Crystal record: CoRu3Si8 (Pm-3m)

This crystal was derived from NiSi2 (Fm-3m) by replacing Ni by Co, then replacing 75% of the Co by Ru in an ordered pattern.

The DFT code relaxed the cell in PBEsol, with the DFT code's soft PAW datasets, plane waves to 420 eV, Gaussian smearing of 0.1 eV. A copy was also relaxed with the machine-learned potential MACE-MPA-0.

Computing times, on virtual CPUs of a shared Intel Xeon (Granite Rapids) server
Method | k-points | One run
PBEsol | 6×6×6 | 38 s on 1 CPU
MACE-MPA-0 | n/a | under 1 s on 1 CPU
One run is the wall time to compute the 12-atom cell from scratch, at fixed geometry with those k-points, plus any analysis of its bands, orbitals and charges, which differs between methods.

A machine-learned potential finds that this structure, once disturbed, distorts and gains at least 35 meV per atom. The density of states is a broadened average over interpolated bands, and can be 20% or more from the value at the Fermi level itself. PBEsol: This metal's shear constants change too much with the k-mesh or smearing to give. The properties listed below are for a state with no moment on Co.

{"space_group": "Pm-3m (No. 221)", "abc_angstrom": [5.548, 5.548, 5.548], "angles": [90, 90, 90], "sites": [["Si", "8g", 0.2628, 0.2628, 0.2628], ["Ru", "3d", 0, 0, 0.5], ["Co", "1b", 0.5, 0.5, 0.5]]}

Property | Method and value
Formation energy (eV/atom) | PBEsol gives −0.380, MACE-MPA-0 gives −0.323
Volume per atom (Å³) | PBEsol gives 14.23, MACE-MPA-0 gives 14.61
Bulk modulus (GPa) | PBEsol gives 186
Density of states within 0.4 eV of E_F (states/eV per atom) | PBEsol gives 0.51

It has no band gap in PBEsol, and the states at the Fermi level are mainly Si p and Ru d.

At 0 K, PBEsol finds it unstable, with imaginary vibration at the zone centre (down to 73i cm⁻¹).